Relaxed structures: CdZnS2

In CdZnS2, one Zn atom in 8 (site 2 of 2) was replaced by Al or Ga. All runs used one cell of 32 atoms, in which the atoms and the lattice relaxed.

Al substituting for Zn (site 2 of 2) in CdZnS2 (R3m), 1 in 8, relaxed in r2SCAN:
{"group": "R3m", "cell": {"a": 7.972, "c": 39.582}, "sites": [["Al", "3a", 0, 0, 0.2465], ["Cd", "3a", 0, 0, 0.7517], ["Cd", "3a", 0, 0, 0.9967], ["Cd", "9b", 0.0025, 0.5012, 0.9966], ["Cd", "9b", 0.1667, 0.3334, 0.0859], ["S", "3a", 0, 0, 0.1889], ["S", "3a", 0, 0, 0.4445], ["S", "3a", 0, 0, 0.6873], ["S", "3a", 0, 0, 0.932], ["S", "9b", 0.0001, 0.5001, 0.4446], ["S", "9b", 0.0003, 0.5002, 0.6886], ["S", "9b", 0.0005, 0.5002, 0.1877], ["S", "9b", 0.0097, 0.5049, 0.9308], ["Zn", "3a", 0, 0, 0.5028], ["Zn", "9b", 0.0061, 0.503, 0.5029], ["Zn", "9b", 0.1702, 0.3404, 0.5795]]}

Al substituting for Zn (site 2 of 2) in CdZnS2 (R3m), 1 in 8, relaxed in PBEsol:
{"group": "R3m", "cell": {"a": 7.92, "c": 39.165}, "sites": [["Al", "3a", 0, 0, 0.753], ["Cd", "3a", 0, 0, 0.0034], ["Cd", "3a", 0, 0, 0.2482], ["Cd", "9b", 0.1667, 0.3334, 0.5809], ["Cd", "9b", 0.1678, 0.3356, 0.3366], ["S", "3a", 0, 0, 0.068], ["S", "3a", 0, 0, 0.3126], ["S", "3a", 0, 0, 0.5559], ["S", "3a", 0, 0, 0.8114], ["S", "9b", 0.1667, 0.3334, 0.889], ["S", "9b", 0.167, 0.3339, 0.6449], ["S", "9b", 0.167, 0.334, 0.1459], ["S", "9b", 0.1699, 0.3398, 0.4023], ["Zn", "3a", 0, 0, 0.4972], ["Zn", "9b", 0.0063, 0.5031, 0.7536], ["Zn", "9b", 0.1694, 0.3388, 0.8303]]}

Ga substituting for Zn (site 2 of 2) in CdZnS2 (R3m), 1 in 8, relaxed in r2SCAN:
{"group": "R3m", "cell": {"a": 7.986, "c": 39.408}, "sites": [["Cd", "3a", 0, 0, 0.7531], ["Cd", "3a", 0, 0, 0.9958], ["Cd", "9b", 0.1667, 0.3335, 0.0854], ["Cd", "9b", 0.1676, 0.3352, 0.3299], ["Ga", "3a", 0, 0, 0.2485], ["S", "3a", 0, 0, 0.188], ["S", "3a", 0, 0, 0.4439], ["S", "3a", 0, 0, 0.689], ["S", "3a", 0, 0, 0.9312], ["S", "9b", 0.0002, 0.5001, 0.1873], ["S", "9b", 0.0004, 0.5002, 0.6879], ["S", "9b", 0.1675, 0.335, 0.7776], ["S", "9b", 0.1708, 0.3415, 0.265], ["Zn", "3a", 0, 0, 0.5028], ["Zn", "9b", 0.0027, 0.5013, 0.503], ["Zn", "9b", 0.1673, 0.3346, 0.5797]]}

Ga substituting for Zn (site 2 of 2) in CdZnS2 (R3m), 1 in 8, relaxed in PBEsol:
{"group": "R3m", "cell": {"a": 7.927, "c": 39.089}, "sites": [["Cd", "3a", 0, 0, 0.7529], ["Cd", "3a", 0, 0, 0.996], ["Cd", "9b", 0.1667, 0.3335, 0.0854], ["Cd", "9b", 0.1673, 0.3346, 0.3301], ["Ga", "3a", 0, 0, 0.2482], ["S", "3a", 0, 0, 0.1876], ["S", "3a", 0, 0, 0.4437], ["S", "3a", 0, 0, 0.6887], ["S", "3a", 0, 0, 0.9314], ["S", "9b", 0.0003, 0.5002, 0.1873], ["S", "9b", 0.0005, 0.5002, 0.688], ["S", "9b", 0.1673, 0.3346, 0.7774], ["S", "9b", 0.1701, 0.3402, 0.2651], ["Zn", "3a", 0, 0, 0.5028], ["Zn", "9b", 0.0031, 0.5016, 0.503], ["Zn", "9b", 0.1677, 0.3355, 0.5799]]}
